Relaxed structures: KHTe

In KHTe, one Te atom in 12 (6-fold site) was replaced by Br, Sb or I. All runs used one cell of 36 atoms, in which the atoms and the lattice relaxed.

KHTe (P1), relaxed in WC (SIESTA):
36
Lattice="-0.2095 9.8262 0.0484 -8.1866 -4.6651 6.2562 8.1965 5.0968 6.2764" pbc="T T T"
K -0.011 0.051 0.008
Te -0.099 3.186 1.424
K -2.859 1.843 3.173
K 2.672 1.822 3.164
K -0.198 6.746 3.193
Te -2.787 -1.258 4.81
Te -0.126 3.645 4.83
Te 5.405 3.623 4.82
Te -5.657 3.666 4.839
Te 2.534 8.547 4.849
H -2.946 1.366 6.124
H 5.245 6.247 6.134
H -0.285 6.269 6.144
H -5.816 6.29 6.153
H 2.375 11.171 6.163
H -5.988 -2.86 6.316
K -5.537 0.289 6.284
K -0.006 0.267 6.275
H -3.327 2.043 6.336
H 2.204 2.021 6.326
K -2.876 5.191 6.304
K 2.655 5.17 6.294
H 4.865 6.924 6.346
K 5.316 10.072 6.314
H -0.666 6.945 6.355
H 7.525 11.826 6.365
Te -5.624 3.424 7.7
Te -0.094 3.402 7.691
Te -2.964 8.326 7.719
Te 2.567 8.305 7.71
Te 5.228 13.207 7.729
K 2.677 2.038 9.43
K -2.854 2.059 9.439
K -0.193 6.961 9.459
Te -0.121 3.861 11.096
H -0.28 6.484 12.41
